Relaxed structures: Ca4PtAu

The outermost plane of Ca on both faces of a (001) film of Ca4PtAu was replaced by Sr, Cd or Eu. The film has 24 atoms in its cell. They relaxed, at the in-plane lattice that an earlier step gave it.

A (001) film of Ca4PtAu, about 11 Å thick (on the ordered crystal's own axes), relaxed in PBEsol:
24
Lattice="8.1251 0 0 -2.861 7.6048 0 0 0 22.923" pbc="T T F"
Ca -1.443 5.295 6.825
Ca 7.498 0.441 7.272
Ca 1.774 3.388 7.265
Au 2.439 0.461 7.524
Pt 3.985 5.232 7.579
Ca 4.732 2.558 8.448
Ca 1.736 6.485 9.03
Au 6.616 0.992 10.106
Pt 2.62 3.807 10.093
Ca 4.921 5.725 10.08
Ca 1.768 1.012 10.253
Ca -0.24 3.733 10.798
Ca 4.534 2.469 12.125
Ca 2.525 5.191 12.67
Ca 7.498 0.477 12.843
Pt 1.674 2.395 12.83
Au 5.803 5.21 12.817
Ca -0.303 7.323 13.893
Ca -0.438 3.645 14.475
Pt 0.309 0.971 15.344
Au 1.854 5.742 15.399
Ca 2.52 2.815 15.658
Ca 4.921 5.762 15.651
Ca 5.736 0.908 16.098

A (001) film of Ca4PtAu, about 11 Å thick (on the ordered crystal's own axes), relaxed in r2SCAN:
24
Lattice="8.1251 0 0 -2.861 7.6048 0 0 0 22.923" pbc="T T F"
Ca -1.432 5.303 6.659
Ca 1.813 3.399 7.126
Ca 7.506 0.481 7.194
Au 2.446 0.471 7.476
Pt 4.008 5.259 7.49
Ca 4.758 2.58 8.406
Ca 1.729 6.487 8.976
Pt 2.629 3.834 10.035
Ca 4.937 5.743 10.035
Au 6.619 0.994 10.104
Ca 1.776 1.033 10.241
Ca -0.23 3.744 10.793
Ca 4.523 2.459 12.13
Ca 2.518 5.169 12.682
Au 5.8 5.209 12.819
Ca 7.482 0.46 12.888
Pt 1.664 2.369 12.888
Ca -0.297 7.32 13.947
Ca -0.464 3.623 14.517
Pt 0.286 0.944 15.433
Au 1.847 5.732 15.447
Ca 4.913 5.722 15.729
Ca 2.481 2.803 15.797
Ca 5.725 0.9 16.264

A (001) film of Ca4PtAu, about 11 Å thick (on the ordered crystal's own axes), with Sr for the outermost Ca, relaxed in PBEsol:
24
Lattice="8.1251 0 0 -2.861 7.6048 0 0 0 22.2706" pbc="T T F"
Sr -1.477 5.243 6.148
Ca 1.772 3.341 6.927
Ca 7.467 0.449 6.984
Au 2.405 0.444 7.221
Pt 3.921 5.219 7.23
Ca 4.712 2.54 8.136
Ca 1.708 6.456 8.682
Ca 4.935 5.72 9.708
Au 6.576 0.962 9.821
Pt 2.616 3.793 9.76
Ca 1.775 0.992 9.97
Ca -0.243 3.702 10.465
Ca 4.537 2.501 11.806
Ca 2.519 5.21 12.301
Pt 1.678 2.41 12.511
Au 5.843 5.24 12.45
Ca 7.484 0.482 12.563
Ca -0.276 7.351 13.589
Ca -0.418 3.663 14.135
Pt 0.373 0.984 15.041
Au 1.889 5.759 15.049
Ca 2.521 2.862 15.343
Ca 4.952 5.754 15.287
Sr 5.771 0.96 16.123

A (001) film of Ca4PtAu, about 11 Å thick (on the ordered crystal's own axes), with Sr for the outermost Ca, relaxed in r2SCAN:
24
Lattice="8.1251 0 0 -2.861 7.6048 0 0 0 22.2706" pbc="T T F"
Sr -1.477 5.254 5.961
Ca 1.807 3.342 6.789
Ca 7.473 0.482 6.908
Pt 3.938 5.242 7.143
Au 2.405 0.445 7.178
Ca 4.74 2.562 8.092
Ca 1.7 6.454 8.626
Pt 2.627 3.819 9.698
Ca 4.953 5.739 9.664
Au 6.578 0.962 9.816
Ca 1.786 1.011 9.965
Ca -0.231 3.709 10.461
Ca 4.525 2.494 11.81
Ca 2.508 5.192 12.305
Au 5.84 5.24 12.455
Ca 7.465 0.464 12.607
Pt 1.666 2.384 12.573
Ca -0.267 7.353 13.644
Ca -0.446 3.641 14.179
Pt 0.355 0.961 15.128
Au 1.889 5.758 15.092
Ca 4.946 5.721 15.363
Ca 2.487 2.861 15.482
Sr 5.771 0.948 16.31

A (001) film of Ca4PtAu, about 11 Å thick (on the ordered crystal's own axes), with Cd for the outermost Ca, relaxed in PBEsol:
24
Lattice="8.1251 0 0 -2.861 7.6048 0 0 0 22.2706" pbc="T T F"
Ca 7.678 0.093 6.815
Au 2.549 0.537 7.132
Ca 1.547 3.464 7.08
Pt 3.925 5.122 7.515
Cd -1.263 5.356 7.507
Ca 4.863 2.57 7.914
Ca 1.764 6.564 8.8
Au 6.785 1.058 9.568
Ca 1.774 1.071 9.813
Pt 2.63 3.845 9.796
Ca 4.927 5.711 9.933
Ca -0.231 3.807 10.557
Ca 4.524 2.396 11.713
Ca 7.492 0.492 12.337
Pt 1.663 2.358 12.474
Ca 2.519 5.132 12.458
Au 5.634 5.145 12.702
Ca -0.331 7.244 13.471
Ca -0.569 3.633 14.357
Cd 5.557 0.846 14.764
Pt 0.368 1.081 14.756
Au 1.745 5.666 15.139
Ca 2.747 2.738 15.191
Ca 4.741 6.11 15.455

A (001) film of Ca4PtAu, about 11 Å thick (on the ordered crystal's own axes), with Cd for the outermost Ca, relaxed in r2SCAN:
24
Lattice="8.1251 0 0 -2.861 7.6048 0 0 0 22.2706" pbc="T T F"
Ca 7.687 0.153 6.738
Ca 1.569 3.514 6.973
Au 2.568 0.58 7.067
Pt 3.962 5.176 7.413
Cd -1.238 5.378 7.424
Ca 4.896 2.609 7.849
Ca 1.763 6.588 8.759
Au 6.778 1.077 9.577
Pt 2.64 3.888 9.732
Ca 1.779 1.114 9.786
Ca 4.93 5.73 9.892
Ca -0.221 3.828 10.559
Ca 4.514 2.374 11.712
Ca 7.489 0.472 12.379
Pt 1.654 2.315 12.539
Ca 2.515 5.089 12.485
Au 5.641 5.126 12.693
Ca -0.33 7.22 13.512
Ca -0.603 3.594 14.421
Cd 5.531 0.825 14.847
Pt 0.332 1.027 14.857
Au 1.725 5.622 15.203
Ca 2.724 2.689 15.298
Ca 4.731 6.05 15.533

A (001) film of Ca4PtAu, about 11 Å thick (on the ordered crystal's own axes), with Eu for the outermost Ca, spin-polarized, relaxed in PBEsol:
24
Lattice="8.1251 0 0 -2.861 7.6048 0 0 0 22.2706" pbc="T T F"
Eu -1.45 5.279 6.348
Ca 1.777 3.376 6.939
Ca 7.486 0.466 6.967
Au 2.42 0.453 7.208
Pt 3.982 5.235 7.229
Ca 4.723 2.551 8.13
Ca 1.727 6.473 8.692
Ca 4.928 5.726 9.736
Au 6.604 0.984 9.798
Pt 2.619 3.805 9.758
Ca 1.77 1.008 9.945
Ca -0.242 3.725 10.463
Ca 4.535 2.478 11.808
Ca 2.523 5.195 12.325
Ca 7.491 0.477 12.535
Pt 1.675 2.397 12.513
Au 5.815 5.218 12.473
Ca -0.294 7.334 13.578
Ca -0.429 3.652 14.141
Pt 0.311 0.968 15.042
Au 1.873 5.75 15.063
Ca 2.517 2.827 15.332
Ca 4.933 5.736 15.304
Eu 5.744 0.924 15.923

A (001) film of Ca4PtAu, about 11 Å thick (on the ordered crystal's own axes), with Eu for the outermost Ca, spin-polarized, relaxed in r2SCAN:
24
Lattice="8.1251 0 0 -2.861 7.6048 0 0 0 22.2706" pbc="T T F"
Eu -1.458 5.301 6.115
Ca 1.797 3.381 6.813
Ca 7.484 0.501 6.896
Pt 3.984 5.259 7.144
Au 2.42 0.462 7.165
Ca 4.747 2.575 8.084
Ca 1.716 6.478 8.646
Pt 2.628 3.832 9.698
Ca 4.951 5.745 9.686
Au 6.604 0.988 9.798
Ca 1.779 1.031 9.94
Ca -0.232 3.733 10.461
Ca 4.525 2.47 11.81
Ca 2.515 5.172 12.331
Au 5.815 5.215 12.473
Ca 7.468 0.458 12.585
Pt 1.665 2.37 12.573
Ca -0.284 7.329 13.624
Ca -0.454 3.628 14.187
Pt 0.31 0.944 15.127
Au 1.874 5.74 15.106
Ca 4.935 5.702 15.375
Ca 2.497 2.822 15.458
Eu 5.752 0.902 16.155
